Relaxed structures: Ir3Zn

In Ir3Zn, every Zn atom was replaced by Mg or Ga. Each began in the structure of Ir3Zn, and the atoms and the lattice relaxed within its symmetry.

Ir3Zn (Cmmm), relaxed in PBEsol (our DFT code):
{"group": "Cmmm", "cell": {"a": 5.37, "b": 7.661, "c": 2.701}, "sites": [["Ir", "2a", 0, 0, 0], ["Ir", "4f", 0.25, 0.25, 0.5], ["Zn", "2b", 0, 0.5, 0]]}

Ir3Zn (Cmmm), relaxed in rVV10 (VASP):
{"group": "Cmmm", "cell": {"a": 5.502, "b": 7.834, "c": 2.767}, "sites": [["Ir", "2a", 0, 0, 0], ["Ir", "4f", 0.25, 0.25, 0.5], ["Zn", "2b", 0, 0.5, 0]]}

Ir3Zn (Cmmm), relaxed in mBEEF (VASP):
{"group": "Cmmm", "cell": {"a": 5.335, "b": 7.606, "c": 2.679}, "sites": [["Ir", "2a", 0, 0, 0], ["Ir", "4f", 0.25, 0.25, 0.5], ["Zn", "2b", 0, 0.5, 0]]}

Ir3Zn (Cmmm), relaxed in r2SCAN+SOC (our DFT code):
{"group": "Cmmm", "cell": {"a": 5.424, "b": 7.662, "c": 2.709}, "sites": [["Ir", "2a", 0, 0, 0], ["Ir", "4f", 0.25, 0.25, 0.5], ["Zn", "2b", 0, 0.5, 0]]}

Ir3Zn (Cmmm), relaxed in HSE06 (our DFT code):
{"group": "Cmmm", "cell": {"a": 5.427, "b": 7.6, "c": 2.703}, "sites": [["Ir", "2a", 0, 0, 0], ["Ir", "4f", 0.25, 0.25, 0.5], ["Zn", "2b", 0, 0.5, 0]]}

Ir3Zn (Cmmm), relaxed in HSE12 (our DFT code):
{"group": "Cmmm", "cell": {"a": 5.44, "b": 7.553, "c": 2.702}, "sites": [["Ir", "2a", 0, 0, 0], ["Ir", "4f", 0.25, 0.25, 0.5], ["Zn", "2b", 0, 0.5, 0]]}

Ir3Zn (Cmmm), relaxed in vdW-DF-cx (SIESTA):
{"group": "Cmmm", "cell": {"a": 5.394, "b": 7.655, "c": 2.71}, "sites": [["Ir", "2a", 0, 0, 0], ["Ir", "4f", 0.25, 0.25, 0.5], ["Zn", "2b", 0, 0.5, 0]]}

Ir3Mg (Cmmm), relaxed in PBEsol (our DFT code):
{"group": "Cmmm", "cell": {"a": 5.44, "b": 7.714, "c": 2.72}, "sites": [["Ir", "2a", 0, 0, 0], ["Ir", "4f", 0.25, 0.25, 0.5], ["Mg", "2b", 0, 0.5, 0]]}

Ir3Mg (Cmmm), relaxed in rVV10 (VASP):
{"group": "Cmmm", "cell": {"a": 5.56, "b": 7.857, "c": 2.789}, "sites": [["Ir", "2a", 0, 0, 0], ["Ir", "4f", 0.25, 0.25, 0.5], ["Mg", "2b", 0, 0.5, 0]]}

Ir3Mg (Cmmm), relaxed in mBEEF (VASP):
{"group": "Cmmm", "cell": {"a": 5.391, "b": 7.65, "c": 2.693}, "sites": [["Ir", "2a", 0, 0, 0], ["Ir", "4f", 0.25, 0.25, 0.5], ["Mg", "2b", 0, 0.5, 0]]}

Ir3Mg (Cmmm), relaxed in r2SCAN+SOC (our DFT code):
{"group": "Cmmm", "cell": {"a": 5.474, "b": 7.718, "c": 2.732}, "sites": [["Ir", "2a", 0, 0, 0], ["Ir", "4f", 0.25, 0.25, 0.5], ["Mg", "2b", 0, 0.5, 0]]}

Ir3Mg (Cmmm), relaxed in HSE06 (our DFT code):
{"group": "Cmmm", "cell": {"a": 5.478, "b": 7.625, "c": 2.726}, "sites": [["Ir", "2a", 0, 0, 0], ["Ir", "4f", 0.25, 0.25, 0.5], ["Mg", "2b", 0, 0.5, 0]]}

Ir3Mg (Cmmm), relaxed in HSE12 (our DFT code):
{"group": "Cmmm", "cell": {"a": 5.49, "b": 7.569, "c": 2.728}, "sites": [["Ir", "2a", 0, 0, 0], ["Ir", "4f", 0.25, 0.25, 0.5], ["Mg", "2b", 0, 0.5, 0]]}

Ir3Mg (Cmmm), relaxed in vdW-DF-cx (SIESTA):
{"group": "Cmmm", "cell": {"a": 5.465, "b": 7.727, "c": 2.736}, "sites": [["Ir", "2a", 0, 0, 0], ["Ir", "4f", 0.25, 0.25, 0.5], ["Mg", "2b", 0, 0.5, 0]]}

Ir3Ga (Cmmm), unstable to distortion according to a learned potential, relaxed in r2SCAN (our DFT code):
{"group": "Cmmm", "cell": {"a": 5.527, "b": 7.46, "c": 2.749}, "sites": [["Ga", "2b", 0, 0.5, 0], ["Ir", "2a", 0, 0, 0], ["Ir", "4f", 0.25, 0.25, 0.5]]}

Ir3Ga (Cmmm), unstable to distortion according to a learned potential, relaxed in PBEsol (our DFT code):
{"group": "Cmmm", "cell": {"a": 5.497, "b": 7.462, "c": 2.736}, "sites": [["Ga", "2b", 0, 0.5, 0], ["Ir", "2a", 0, 0, 0], ["Ir", "4f", 0.25, 0.25, 0.5]]}

Ir3Ga (Cmmm), unstable to distortion according to a learned potential, relaxed in rVV10 (VASP):
{"group": "Cmmm", "cell": {"a": 5.631, "b": 7.62, "c": 2.8}, "sites": [["Ga", "2b", 0, 0.5, 0], ["Ir", "2a", 0, 0, 0], ["Ir", "4f", 0.25, 0.25, 0.5]]}

Ir3Ga (Cmmm), unstable to distortion according to a learned potential, relaxed in mBEEF (VASP):
{"group": "Cmmm", "cell": {"a": 5.455, "b": 7.385, "c": 2.708}, "sites": [["Ga", "2b", 0, 0.5, 0], ["Ir", "2a", 0, 0, 0], ["Ir", "4f", 0.25, 0.25, 0.5]]}

Ir3Ga (Cmmm), unstable to distortion according to a learned potential, relaxed in r2SCAN+SOC (our DFT code):
{"group": "Cmmm", "cell": {"a": 5.521, "b": 7.488, "c": 2.745}, "sites": [["Ga", "2b", 0, 0.5, 0], ["Ir", "2a", 0, 0, 0], ["Ir", "4f", 0.25, 0.25, 0.5]]}

Ir3Ga (Cmmm), unstable to distortion according to a learned potential, relaxed in HSE06 (our DFT code):
{"group": "Cmmm", "cell": {"a": 5.546, "b": 7.393, "c": 2.736}, "sites": [["Ga", "2b", 0, 0.5, 0], ["Ir", "2a", 0, 0, 0], ["Ir", "4f", 0.25, 0.25, 0.5]]}

Ir3Ga (Cmmm), unstable to distortion according to a learned potential, relaxed in HSE12 (our DFT code):
{"group": "Cmmm", "cell": {"a": 5.544, "b": 7.376, "c": 2.73}, "sites": [["Ga", "2b", 0, 0.5, 0], ["Ir", "2a", 0, 0, 0], ["Ir", "4f", 0.25, 0.25, 0.5]]}

Ir3Ga (Cmmm), unstable to distortion according to a learned potential, relaxed in vdW-DF-cx (SIESTA):
{"group": "Cmmm", "cell": {"a": 5.526, "b": 7.484, "c": 2.752}, "sites": [["Ga", "2b", 0, 0.5, 0], ["Ir", "2a", 0, 0, 0], ["Ir", "4f", 0.25, 0.25, 0.5]]}

Ir3Mg (Cmmm), held on the lattice of Ir3Zn, relaxed in r2SCAN (our DFT code):
{"group": "Cmmm", "cell": {"a": 5.396, "b": 7.676, "c": 2.713}, "sites": [["Ir", "2a", 0, 0, 0], ["Ir", "4f", 0.25, 0.25, 0.5], ["Mg", "2b", 0, 0.5, 0]]}

Ir3Mg (Cmmm), held on the lattice of Ir3Zn, relaxed in PBEsol (our DFT code):
{"group": "Cmmm", "cell": {"a": 5.37, "b": 7.661, "c": 2.701}, "sites": [["Ir", "2a", 0, 0, 0], ["Ir", "4f", 0.25, 0.25, 0.5], ["Mg", "2b", 0, 0.5, 0]]}

Ir3Mg (Cmmm), held on the lattice of Ir3Zn, relaxed in rVV10 (VASP):
{"group": "Cmmm", "cell": {"a": 5.502, "b": 7.834, "c": 2.767}, "sites": [["Ir", "2a", 0, 0, 0], ["Ir", "4f", 0.25, 0.25, 0.5], ["Mg", "2b", 0, 0.5, 0]]}

Ir3Mg (Cmmm), held on the lattice of Ir3Zn, relaxed in mBEEF (VASP):
{"group": "Cmmm", "cell": {"a": 5.335, "b": 7.605, "c": 2.679}, "sites": [["Ir", "2a", 0, 0, 0], ["Ir", "4f", 0.25, 0.25, 0.5], ["Mg", "2b", 0, 0.5, 0]]}

Ir3Mg (Cmmm), held on the lattice of Ir3Zn, relaxed in r2SCAN+SOC (our DFT code):
{"group": "Cmmm", "cell": {"a": 5.424, "b": 7.663, "c": 2.709}, "sites": [["Ir", "2a", 0, 0, 0], ["Ir", "4f", 0.25, 0.25, 0.5], ["Mg", "2b", 0, 0.5, 0]]}

Ir3Mg (Cmmm), held on the lattice of Ir3Zn, relaxed in HSE06 (our DFT code):
{"group": "Cmmm", "cell": {"a": 5.427, "b": 7.6, "c": 2.703}, "sites": [["Ir", "2a", 0, 0, 0], ["Ir", "4f", 0.25, 0.25, 0.5], ["Mg", "2b", 0, 0.5, 0]]}

Ir3Mg (Cmmm), held on the lattice of Ir3Zn, relaxed in HSE12 (our DFT code):
{"group": "Cmmm", "cell": {"a": 5.44, "b": 7.553, "c": 2.702}, "sites": [["Ir", "2a", 0, 0, 0], ["Ir", "4f", 0.25, 0.25, 0.5], ["Mg", "2b", 0, 0.5, 0]]}

Ir3Mg (Cmmm), held on the lattice of Ir3Zn, relaxed in vdW-DF-cx (SIESTA):
{"group": "Cmmm", "cell": {"a": 5.394, "b": 7.655, "c": 2.71}, "sites": [["Ir", "2a", 0, 0, 0], ["Ir", "4f", 0.25, 0.25, 0.5], ["Mg", "2b", 0, 0.5, 0]]}
